Relaxed structures: PbCdSn2Te4

In PbCdSn2Te4, one Pb atom in 4 was replaced by Ga or Sb. All runs used one cell of 32 atoms, in which the atoms and the lattice relaxed.

Ga substituting for Pb in PbCdSn2Te4 (P2/m), 1 in 4, relaxed in r2SCAN:
{"group": "C2/m", "cell": {"a": 17.745, "b": 8.919, "c": 12.647, "beta": 90.15}, "sites": [["Cd", "8j", 0.1249, 0.2484, 0.7508], ["Ga", "2a", 0, 0, 0], ["Pb", "2b", 0, 0.5, 0], ["Pb", "4i", 0.2496, 0.5, 0.4995], ["Sn", "2c", 0, 0, 0.5], ["Sn", "2d", 0, 0.5, 0.5], ["Sn", "4i", 0.2442, 0.5, 0.9995], ["Sn", "8j", 0.1244, 0.2489, 0.2475], ["Te", "4i", 0.0035, 0, 0.7538], ["Te", "4i", 0.0039, 0.5, 0.7477], ["Te", "4i", 0.2434, 0.5, 0.7528], ["Te", "4i", 0.2446, 0, 0.7541], ["Te", "8j", 0.1219, 0.249, 0.5049], ["Te", "8j", 0.124, 0.2378, 0.9976]]}

Ga substituting for Pb in PbCdSn2Te4 (P2/m), 1 in 4, relaxed in PBEsol:
{"group": "C2/m", "cell": {"a": 17.466, "b": 8.809, "c": 12.487, "beta": 90.21}, "sites": [["Cd", "8j", 0.1241, 0.2484, 0.7511], ["Ga", "2a", 0, 0, 0], ["Pb", "2b", 0, 0.5, 0], ["Pb", "4i", 0.2496, 0.5, 0.4993], ["Sn", "2c", 0, 0, 0.5], ["Sn", "2d", 0, 0.5, 0.5], ["Sn", "4i", 0.2432, 0.5, 0.9995], ["Sn", "8j", 0.125, 0.2486, 0.2481], ["Te", "4i", 0.0037, 0, 0.7542], ["Te", "4i", 0.0045, 0.5, 0.7476], ["Te", "4i", 0.243, 0.5, 0.7524], ["Te", "4i", 0.2439, 0, 0.7541], ["Te", "8j", 0.1219, 0.2492, 0.5046], ["Te", "8j", 0.1237, 0.2362, 0.9971]]}

Sb substituting for Pb in PbCdSn2Te4 (P2/m), 1 in 4, relaxed in r2SCAN:
{"group": "C2/m", "cell": {"a": 17.727, "b": 8.967, "c": 12.757, "beta": 90.24}, "sites": [["Cd", "8j", 0.1253, 0.25, 0.749], ["Pb", "2b", 0, 0.5, 0], ["Pb", "4i", 0.2496, 0.5, 0.5004], ["Sb", "2a", 0, 0, 0], ["Sn", "2c", 0, 0, 0.5], ["Sn", "2d", 0, 0.5, 0.5], ["Sn", "4i", 0.2496, 0, 0.9994], ["Sn", "8j", 0.1242, 0.2487, 0.2531], ["Te", "4i", 0.0034, 0, 0.7479], ["Te", "4i", 0.0045, 0.5, 0.7475], ["Te", "4i", 0.2442, 0.5, 0.7527], ["Te", "4i", 0.2444, 0, 0.7532], ["Te", "8j", 0.122, 0.2496, 0.5023], ["Te", "8j", 0.1246, 0.2411, 0.9959]]}

Sb substituting for Pb in PbCdSn2Te4 (P2/m), 1 in 4, relaxed in PBEsol:
{"group": "C2/m", "cell": {"a": 17.446, "b": 8.865, "c": 12.585, "beta": 90.38}, "sites": [["Cd", "8j", 0.1244, 0.2503, 0.7485], ["Pb", "2b", 0, 0.5, 0], ["Pb", "4i", 0.2494, 0.5, 0.4999], ["Sb", "2a", 0, 0, 0], ["Sn", "2c", 0, 0, 0.5], ["Sn", "2d", 0, 0.5, 0.5], ["Sn", "4i", 0.2488, 0.5, 0.9999], ["Sn", "8j", 0.1253, 0.2492, 0.2514], ["Te", "4i", 0.0037, 0, 0.7496], ["Te", "4i", 0.0049, 0.5, 0.7476], ["Te", "4i", 0.2438, 0, 0.7535], ["Te", "4i", 0.2439, 0.5, 0.7528], ["Te", "8j", 0.122, 0.2493, 0.503], ["Te", "8j", 0.1251, 0.2423, 0.9965]]}
